Relaxed structures: Ga2Te5

A uniaxial stress strained Ga2Te5 along [100]. Positive strain is tensile. The atoms and the rest of the lattice relaxed, so that the only stress is the imposed one.

Ga2Te5 (I4/m), relaxed in HSE06 (VASP):
{"group": "I4/m", "cell": {"a": 8.106, "c": 6.918}, "sites": [["Ga", "4d", 0, 0.5, 0.25], ["Te", "2a", 0, 0, 0], ["Te", "8h", 0.1732, 0.6766, 0.5]]}

Ga2Te5 (I4/m), +1% uniaxial strain along [100], relaxed in HSE06 (VASP):
{"group": "C2/m", "cell": {"a": 11.527, "b": 6.907, "c": 8.122, "beta": 134.69}, "sites": [["Ga", "4h", 0, 0.2503, 0.5], ["Te", "2a", 0, 0, 0], ["Te", "4i", 0.1739, 0, 0.4999], ["Te", "4i", 0.1742, 0.5, 0.8481]]}

Ga2Te5 (I4/m), +1% uniaxial strain along [100], relaxed in PBEsol (VASP):
{"group": "C2/m", "cell": {"a": 11.163, "b": 6.801, "c": 7.866, "beta": 134.6}, "sites": [["Ga", "4h", 0, 0.2503, 0.5], ["Te", "2a", 0, 0, 0], ["Te", "4i", 0.1707, 0.5, 0.8634], ["Te", "4i", 0.1923, 0, 0.5214]]}

Ga2Te5 (I4/m), +1% uniaxial strain along [100], relaxed in r2SCAN (VASP):
{"group": "C2/m", "cell": {"a": 11.57, "b": 6.906, "c": 8.151, "beta": 134.71}, "sites": [["Ga", "4h", 0, 0.2501, 0.5], ["Te", "2a", 0, 0, 0], ["Te", "4i", 0.1724, 0.5, 0.8478], ["Te", "4i", 0.1754, 0, 0.5032]]}

Ga2Te5 (I4/m), +2% uniaxial strain along [100], relaxed in HSE06 (VASP):
{"group": "C2/m", "cell": {"a": 11.594, "b": 6.897, "c": 8.143, "beta": 134.46}, "sites": [["Ga", "4h", 0, 0.2505, 0.5], ["Te", "2a", 0, 0, 0], ["Te", "4i", 0.1713, 0, 0.4965], ["Te", "4i", 0.1753, 0.5, 0.8465]]}

Ga2Te5 (I4/m), +2% uniaxial strain along [100], relaxed in PBEsol (VASP):
{"group": "C2/m", "cell": {"a": 11.2, "b": 6.792, "c": 7.866, "beta": 134.22}, "sites": [["Ga", "4h", 0, 0.2507, 0.5], ["Te", "2a", 0, 0, 0], ["Te", "4i", 0.1713, 0.5, 0.8623], ["Te", "4i", 0.1902, 0, 0.5185]]}

Ga2Te5 (I4/m), +2% uniaxial strain along [100], relaxed in r2SCAN (VASP):
{"group": "C2/m", "cell": {"a": 11.625, "b": 6.897, "c": 8.164, "beta": 134.41}, "sites": [["Ga", "4h", 0, 0.2504, 0.5], ["Te", "2a", 0, 0, 0], ["Te", "4i", 0.1731, 0, 0.5001], ["Te", "4i", 0.1732, 0.5, 0.8464]]}

Ga2Te5 (I4/m), +3% uniaxial strain along [100], relaxed in HSE06 (VASP):
{"group": "C2/m", "cell": {"a": 11.666, "b": 6.888, "c": 8.167, "beta": 134.25}, "sites": [["Ga", "4h", 0, 0.2507, 0.5], ["Te", "2a", 0, 0, 0], ["Te", "4i", 0.1685, 0, 0.4931], ["Te", "4i", 0.1764, 0.5, 0.8448]]}

Ga2Te5 (I4/m), +3% uniaxial strain along [100], relaxed in PBEsol (VASP):
{"group": "C2/m", "cell": {"a": 11.245, "b": 6.782, "c": 7.87, "beta": 133.88}, "sites": [["Ga", "4h", 0, 0.251, 0.5], ["Te", "2a", 0, 0, 0], ["Te", "4i", 0.1721, 0.5, 0.8611], ["Te", "4i", 0.1881, 0, 0.5156]]}

Ga2Te5 (I4/m), +3% uniaxial strain along [100], relaxed in r2SCAN (VASP):
{"group": "C2/m", "cell": {"a": 11.687, "b": 6.885, "c": 8.177, "beta": 134.15}, "sites": [["Ga", "4h", 0, 0.2506, 0.5], ["Te", "2a", 0, 0, 0], ["Te", "4i", 0.1708, 0, 0.4971], ["Te", "4i", 0.1741, 0.5, 0.845]]}

Ga2Te5 (I4/m), +3% uniaxial strain along [100], other dimensions held, relaxed in HSE06 (VASP):
{"group": "C2/m", "cell": {"a": 11.647, "b": 6.916, "c": 8.113, "beta": 134.15}, "sites": [["Ga", "4h", 0, 0.2507, 0.5], ["Te", "2a", 0, 0, 0], ["Te", "4i", 0.1697, 0, 0.8436], ["Te", "4i", 0.1764, 0.5, 0.5069]]}

Ga2Te5 (I4/m), +3% uniaxial strain along [100], other dimensions held, relaxed in PBEsol (VASP):
{"group": "C2/m", "cell": {"a": 11.298, "b": 6.811, "c": 7.87, "beta": 134.15}, "sites": [["Ga", "4h", 0, 0.2505, 0.5], ["Te", "2a", 0, 0, 0], ["Te", "4i", 0.1733, 0.5, 0.485], ["Te", "4i", 0.1878, 0, 0.8586]]}

Ga2Te5 (I4/m), +3% uniaxial strain along [100], other dimensions held, relaxed in r2SCAN (VASP):
{"group": "C2/m", "cell": {"a": 11.688, "b": 6.917, "c": 8.141, "beta": 134.15}, "sites": [["Ga", "4h", 0, 0.2505, 0.5], ["Te", "2a", 0, 0, 0], ["Te", "4i", 0.1713, 0, 0.8436], ["Te", "4i", 0.1744, 0.5, 0.503]]}
